Relaxed structures: Pd6NiBi

A uniaxial stress strained Pd6NiBi along [001]. Positive strain is tensile. The atoms and the rest of the lattice relaxed, so that the only stress is the imposed one.

Pd6NiBi (P4/mmm), spin-polarized, relaxed in LDA (our DFT code):
{"group": "P4/mmm", "cell": {"a": 3.941, "c": 7.609}, "sites": [["Bi", "1b", 0, 0, 0.5], ["Ni", "1a", 0, 0, 0], ["Pd", "1c", 0.5, 0.5, 0], ["Pd", "1d", 0.5, 0.5, 0.5], ["Pd", "4i", 0, 0.5, 0.2319]]}

Pd6NiBi (P4/mmm), spin-polarized, relaxed in r2SCAN (our DFT code) (doubtful):
{"group": "P4/mmm", "cell": {"a": 4.003, "c": 7.814}, "sites": [["Bi", "1b", 0, 0, 0.5], ["Ni", "1a", 0, 0, 0], ["Pd", "1c", 0.5, 0.5, 0], ["Pd", "1d", 0.5, 0.5, 0.5], ["Pd", "4i", 0, 0.5, 0.2312]]}

Pd6NiBi (P4/mmm), -2% uniaxial strain along [001], spin-polarized, relaxed in PBEsol (VASP):
{"group": "P4/mmm", "cell": {"a": 4.011, "c": 7.547}, "sites": [["Bi", "1b", 0, 0, 0.5], ["Ni", "1a", 0, 0, 0], ["Pd", "1c", 0.5, 0.5, 0], ["Pd", "1d", 0.5, 0.5, 0.5], ["Pd", "4i", 0, 0.5, 0.2319]]}

Pd6NiBi (P4/mmm), -2% uniaxial strain along [001], spin-polarized, relaxed in LDA (our DFT code):
{"group": "P4/mmm", "cell": {"a": 3.976, "c": 7.458}, "sites": [["Bi", "1b", 0, 0, 0.5], ["Ni", "1a", 0, 0, 0], ["Pd", "1c", 0.5, 0.5, 0], ["Pd", "1d", 0.5, 0.5, 0.5], ["Pd", "4i", 0, 0.5, 0.2321]]}

Pd6NiBi (P4/mmm), -2% uniaxial strain along [001], spin-polarized, relaxed in r2SCAN (our DFT code) (doubtful):
{"group": "P4/mmm", "cell": {"a": 4.039, "c": 7.658}, "sites": [["Bi", "1b", 0, 0, 0.5], ["Ni", "1a", 0, 0, 0], ["Pd", "1c", 0.5, 0.5, 0], ["Pd", "1d", 0.5, 0.5, 0.5], ["Pd", "4i", 0, 0.5, 0.2312]]}

Pd6NiBi (P4/mmm), -1% uniaxial strain along [001], spin-polarized, relaxed in PBEsol (VASP):
{"group": "P4/mmm", "cell": {"a": 3.993, "c": 7.624}, "sites": [["Bi", "1b", 0, 0, 0.5], ["Ni", "1a", 0, 0, 0], ["Pd", "1c", 0.5, 0.5, 0], ["Pd", "1d", 0.5, 0.5, 0.5], ["Pd", "4i", 0, 0.5, 0.2319]]}

Pd6NiBi (P4/mmm), -1% uniaxial strain along [001], spin-polarized, relaxed in LDA (our DFT code):
{"group": "P4/mmm", "cell": {"a": 3.958, "c": 7.534}, "sites": [["Bi", "1b", 0, 0, 0.5], ["Ni", "1a", 0, 0, 0], ["Pd", "1c", 0.5, 0.5, 0], ["Pd", "1d", 0.5, 0.5, 0.5], ["Pd", "4i", 0, 0.5, 0.2321]]}

Pd6NiBi (P4/mmm), -1% uniaxial strain along [001], spin-polarized, relaxed in r2SCAN (our DFT code) (doubtful):
{"group": "P4/mmm", "cell": {"a": 4.021, "c": 7.736}, "sites": [["Bi", "1b", 0, 0, 0.5], ["Ni", "1a", 0, 0, 0], ["Pd", "1c", 0.5, 0.5, 0], ["Pd", "1d", 0.5, 0.5, 0.5], ["Pd", "4i", 0, 0.5, 0.2312]]}

Pd6NiBi (P4/mmm), +1% uniaxial strain along [001], spin-polarized, relaxed in PBEsol (VASP):
{"group": "P4/mmm", "cell": {"a": 3.958, "c": 7.778}, "sites": [["Bi", "1b", 0, 0, 0.5], ["Ni", "1a", 0, 0, 0], ["Pd", "1c", 0.5, 0.5, 0], ["Pd", "1d", 0.5, 0.5, 0.5], ["Pd", "4i", 0, 0.5, 0.2319]]}

Pd6NiBi (P4/mmm), +1% uniaxial strain along [001], spin-polarized, relaxed in LDA (our DFT code):
{"group": "P4/mmm", "cell": {"a": 3.924, "c": 7.687}, "sites": [["Bi", "1b", 0, 0, 0.5], ["Ni", "1a", 0, 0, 0], ["Pd", "1c", 0.5, 0.5, 0], ["Pd", "1d", 0.5, 0.5, 0.5], ["Pd", "4i", 0, 0.5, 0.2318]]}

Pd6NiBi (P4/mmm), +1% uniaxial strain along [001], spin-polarized, relaxed in r2SCAN (our DFT code) (doubtful):
{"group": "P4/mmm", "cell": {"a": 3.986, "c": 7.892}, "sites": [["Bi", "1b", 0, 0, 0.5], ["Ni", "1a", 0, 0, 0], ["Pd", "1c", 0.5, 0.5, 0], ["Pd", "1d", 0.5, 0.5, 0.5], ["Pd", "4i", 0, 0.5, 0.2312]]}

Pd6NiBi (P4/mmm), +2% uniaxial strain along [001], spin-polarized, relaxed in PBEsol (VASP):
{"group": "P4/mmm", "cell": {"a": 3.942, "c": 7.855}, "sites": [["Bi", "1b", 0, 0, 0.5], ["Ni", "1a", 0, 0, 0], ["Pd", "1c", 0.5, 0.5, 0], ["Pd", "1d", 0.5, 0.5, 0.5], ["Pd", "4i", 0, 0.5, 0.2318]]}

Pd6NiBi (P4/mmm), +2% uniaxial strain along [001], spin-polarized, relaxed in LDA (our DFT code):
{"group": "P4/mmm", "cell": {"a": 3.907, "c": 7.763}, "sites": [["Bi", "1b", 0, 0, 0.5], ["Ni", "1a", 0, 0, 0], ["Pd", "1c", 0.5, 0.5, 0], ["Pd", "1d", 0.5, 0.5, 0.5], ["Pd", "4i", 0, 0.5, 0.2317]]}

Pd6NiBi (P4/mmm), +2% uniaxial strain along [001], spin-polarized, relaxed in r2SCAN (our DFT code) (doubtful):
{"group": "P4/mmm", "cell": {"a": 3.97, "c": 7.97}, "sites": [["Bi", "1b", 0, 0, 0.5], ["Ni", "1a", 0, 0, 0], ["Pd", "1c", 0.5, 0.5, 0], ["Pd", "1d", 0.5, 0.5, 0.5], ["Pd", "4i", 0, 0.5, 0.2311]]}

Pd6NiBi (P4/mmm), +2% uniaxial strain along [001], other dimensions held, spin-polarized, relaxed in PBEsol (VASP):
{"group": "P4/mmm", "cell": {"a": 3.975, "c": 7.855}, "sites": [["Bi", "1b", 0, 0, 0.5], ["Ni", "1a", 0, 0, 0], ["Pd", "1c", 0.5, 0.5, 0], ["Pd", "1d", 0.5, 0.5, 0.5], ["Pd", "4i", 0, 0.5, 0.2314]]}

Pd6NiBi (P4/mmm), +2% uniaxial strain along [001], other dimensions held, spin-polarized, relaxed in LDA (our DFT code):
{"group": "P4/mmm", "cell": {"a": 3.941, "c": 7.763}, "sites": [["Bi", "1b", 0, 0, 0.5], ["Ni", "1a", 0, 0, 0], ["Pd", "1c", 0.5, 0.5, 0], ["Pd", "1d", 0.5, 0.5, 0.5], ["Pd", "4i", 0, 0.5, 0.2313]]}

Pd6NiBi (P4/mmm), +2% uniaxial strain along [001], other dimensions held, spin-polarized, relaxed in r2SCAN (our DFT code) (doubtful):
{"group": "P4/mmm", "cell": {"a": 4.003, "c": 7.97}, "sites": [["Bi", "1b", 0, 0, 0.5], ["Ni", "1a", 0, 0, 0], ["Pd", "1c", 0.5, 0.5, 0], ["Pd", "1d", 0.5, 0.5, 0.5], ["Pd", "4i", 0, 0.5, 0.2306]]}
